Relaxed structures: TiIrCo4

In TiIrCo4, one Co atom in 16 was replaced by Fe, Cu or Rh. All runs used one cell of 24 atoms, in which the atoms and the lattice relaxed.

Fe substituting for Co in TiIrCo4 (F-43m), 1 in 16, spin-polarized, relaxed in r2SCAN (doubtful):
{"group": "R3m", "cell": {"a": 9.382, "c": 11.476}, "sites": [["Co", "9b", 0.0835, 0.1671, 0.5429], ["Co", "9b", 0.1663, 0.0831, 0.2083], ["Co", "9b", 0.1674, 0.3348, 0.7082], ["Co", "18c", 0.0835, 0.4167, 0.5415], ["Fe", "3a", 0, 0, 0.3757], ["Ir", "3a", 0, 0, 0.75], ["Ir", "9b", 0.0002, 0.5001, 0.7495], ["Ti", "3a", 0, 0, 0.9993], ["Ti", "9b", 0.1675, 0.3349, 0.333]]}

Fe substituting for Co in TiIrCo4 (F-43m), 1 in 16, spin-polarized, relaxed in PBEsol:
{"group": "R3m", "cell": {"a": 9.294, "c": 11.336}, "sites": [["Co", "9b", 0.0831, 0.1662, 0.5419], ["Co", "9b", 0.1671, 0.0836, 0.2088], ["Co", "9b", 0.1672, 0.3344, 0.7086], ["Co", "18c", 0.0005, 0.25, 0.8746], ["Fe", "3a", 0, 0, 0.3759], ["Ir", "3a", 0, 0, 0.7503], ["Ir", "9b", 0.0005, 0.5003, 0.7498], ["Ti", "3a", 0, 0, 0.0001], ["Ti", "9b", 0.1677, 0.3355, 0.3328]]}

Cu substituting for Co in TiIrCo4 (F-43m), 1 in 16, spin-polarized, relaxed in r2SCAN (doubtful):
{"group": "R3m", "cell": {"a": 9.343, "c": 11.566}, "sites": [["Co", "9b", 0.0013, 0.5007, 0.3751], ["Co", "9b", 0.0841, 0.1682, 0.5439], ["Co", "9b", 0.1655, 0.0828, 0.2068], ["Co", "18c", 0.0824, 0.4155, 0.542], ["Cu", "3a", 0, 0, 0.3766], ["Ir", "3a", 0, 0, 0.7498], ["Ir", "9b", 0.0014, 0.5007, 0.7488], ["Ti", "3a", 0, 0, 0.9983], ["Ti", "9b", 0.004, 0.502, 0.9997]]}

Cu substituting for Co in TiIrCo4 (F-43m), 1 in 16, spin-polarized, relaxed in PBEsol:
{"group": "R3m", "cell": {"a": 9.267, "c": 11.403}, "sites": [["Co", "9b", 0.0008, 0.5004, 0.3757], ["Co", "9b", 0.0831, 0.1662, 0.5437], ["Co", "9b", 0.1662, 0.0831, 0.2065], ["Co", "18c", 0.0003, 0.2511, 0.8752], ["Cu", "3a", 0, 0, 0.3758], ["Ir", "3a", 0, 0, 0.7507], ["Ir", "9b", 0.0021, 0.501, 0.7487], ["Ti", "3a", 0, 0, 0.9992], ["Ti", "9b", 0.0004, 0.5002, 0.9997]]}

Rh substituting for Co in TiIrCo4 (F-43m), 1 in 16, spin-polarized, relaxed in r2SCAN (doubtful):
{"group": "R3m", "cell": {"a": 9.377, "c": 11.648}, "sites": [["Co", "9b", 0.0005, 0.5003, 0.3747], ["Co", "9b", 0.0843, 0.1685, 0.5477], ["Co", "9b", 0.1681, 0.084, 0.2033], ["Co", "18c", 0.0834, 0.4163, 0.5411], ["Ir", "3a", 0, 0, 0.7515], ["Ir", "9b", 0.0055, 0.5027, 0.7499], ["Rh", "3a", 0, 0, 0.3763], ["Ti", "3a", 0, 0, 0.9983], ["Ti", "9b", 0.0038, 0.5019, 0.0002]]}

Rh substituting for Co in TiIrCo4 (F-43m), 1 in 16, spin-polarized, relaxed in PBEsol:
{"group": "R3m", "cell": {"a": 9.287, "c": 11.52}, "sites": [["Co", "9b", 0.0011, 0.5005, 0.3753], ["Co", "9b", 0.0835, 0.167, 0.5472], ["Co", "9b", 0.1678, 0.0839, 0.2029], ["Co", "18c", 0.0002, 0.2505, 0.8746], ["Ir", "3a", 0, 0, 0.7516], ["Ir", "9b", 0.0058, 0.5029, 0.7496], ["Rh", "3a", 0, 0, 0.3759], ["Ti", "3a", 0, 0, 0.9985], ["Ti", "9b", 0.0007, 0.5004, 0.0004]]}
